Relaxed structures: Hf2ZrC3

Films of Hf2ZrC3 with (110) faces were cut to different thicknesses. Each has the bulk's composition, and bare surfaces. Indices refer to the conventional cell of the ordered crystal (I4/mmm). On the cubic axes of the simpler crystal in which Zr and Hf aren't told apart, (110) is of the type {100}. The in-plane lattice was held at the bulk's, and all atoms relaxed.

Hf2ZrC3 (I4/mmm), relaxed in r2SCAN:
{"group": "I4/mmm", "cell": {"a": 3.298, "c": 13.993}, "sites": [["C", "2a", 0, 0, 0], ["C", "4e", 0, 0, 0.3323], ["Hf", "4e", 0, 0, 0.1671], ["Zr", "2b", 0, 0, 0.5]]}

The (110) surface of Hf2ZrC3 (I4/mmm), 4.6 Å film, relaxed in r2SCAN:
12
Lattice="4.6644 0 0 -2.3322 6.9968 0 0 0 15.3139" pbc="T T F"
Zr 0 0 6.536
C 2.332 0 6.553
C 0 2.348 6.55
Hf 2.332 2.337 6.574
C 2.332 4.649 6.55
Hf 0 4.66 6.574
Hf 0 2.337 8.74
Hf 2.332 4.66 8.74
C 0 0 8.761
Zr 2.332 0 8.778
C 2.332 2.348 8.764
C 0 4.649 8.764

The (110) surface of Hf2ZrC3 (I4/mmm), 4.6 Å film, relaxed in PBEsol:
12
Lattice="4.6278 0 0 -2.3139 6.942 0 0 0 15.3139" pbc="T T F"
Zr 0 0 6.543
C 0 2.327 6.549
C 2.314 4.615 6.549
C 2.314 0 6.555
Hf 2.314 2.317 6.577
Hf 0 4.625 6.577
Hf 0 2.317 8.737
Hf 2.314 4.625 8.737
C 0 0 8.759
Zr 2.314 0 8.771
C 2.314 2.327 8.765
C 0 4.615 8.765

The (110) surface of Hf2ZrC3 (I4/mmm), 6.9 Å film, relaxed in r2SCAN:
18
Lattice="4.6644 0 0 -2.3322 6.9968 0 0 0 17.6279" pbc="T T F"
Zr 0 0 6.538
C 2.332 0 6.497
C 0 2.351 6.523
C 2.332 4.646 6.523
Hf 2.332 2.342 6.586
Hf 0 4.655 6.586
C 0 0 8.814
Zr 2.332 0 8.814
Hf 0 2.327 8.814
C 2.332 2.342 8.814
C 0 4.655 8.814
Hf 2.332 4.67 8.814
Hf 2.332 2.342 11.042
Hf 0 4.655 11.042
Zr 0 0 11.089
C 2.332 0 11.13
C 0 2.351 11.104
C 2.332 4.646 11.104

The (110) surface of Hf2ZrC3 (I4/mmm), 6.9 Å film, relaxed in PBEsol:
18
Lattice="4.6278 0 0 -2.3139 6.942 0 0 0 17.6279" pbc="T T F"
C 2.314 0 6.502
C 0 2.329 6.525
C 2.314 4.613 6.525
Zr 0 0 6.558
Hf 2.314 2.321 6.599
Hf 0 4.621 6.599
C 0 0 8.814
Zr 2.314 0 8.814
Hf 0 2.309 8.814
C 2.314 2.323 8.814
C 0 4.619 8.814
Hf 2.314 4.633 8.814
Hf 2.314 2.321 11.028
Hf 0 4.621 11.028
Zr 0 0 11.07
C 2.314 0 11.125
C 0 2.329 11.102
C 2.314 4.613 11.102

The (110) surface of Hf2ZrC3 (I4/mmm), 9.3 Å film, relaxed in r2SCAN:
24
Lattice="4.6644 0 0 -2.3322 6.9968 0 0 0 19.9418" pbc="T T F"
Zr 0 0 6.523
C 2.332 0 6.471
C 0 2.351 6.499
C 2.332 4.646 6.499
Hf 2.332 2.343 6.576
Hf 0 4.654 6.576
C 0 0 8.787
Zr 2.332 0 8.815
Hf 0 2.332 8.823
C 2.332 2.344 8.803
C 0 4.653 8.803
Hf 2.332 4.665 8.823
Zr 0 0 11.127
C 0 2.344 11.139
Hf 2.332 2.332 11.119
Hf 0 4.665 11.119
C 2.332 4.653 11.139
C 2.332 0 11.154
Zr 2.332 0 13.419
Hf 0 2.343 13.366
C 2.332 2.351 13.443
C 0 4.646 13.443
Hf 2.332 4.654 13.366
C 0 0 13.471

The (110) surface of Hf2ZrC3 (I4/mmm), 9.3 Å film, relaxed in PBEsol:
24
Lattice="4.6278 0 0 -2.3139 6.942 0 0 0 19.9418" pbc="T T F"
C 2.314 0 6.484
C 0 2.33 6.507
C 2.314 4.612 6.507
Zr 0 0 6.554
Hf 2.314 2.322 6.602
Hf 0 4.62 6.602
C 0 0 8.799
Zr 2.314 0 8.827
Hf 0 2.313 8.834
C 2.314 2.324 8.814
C 0 4.618 8.814
Hf 2.314 4.629 8.834
Zr 0 0 11.114
C 2.314 0 11.143
C 0 2.324 11.128
Hf 2.314 2.313 11.108
Hf 0 4.629 11.108
C 2.314 4.618 11.128
Hf 0 2.322 13.34
Hf 2.314 4.62 13.34
Zr 2.314 0 13.388
C 2.314 2.33 13.434
C 0 4.612 13.434
C 0 0 13.457
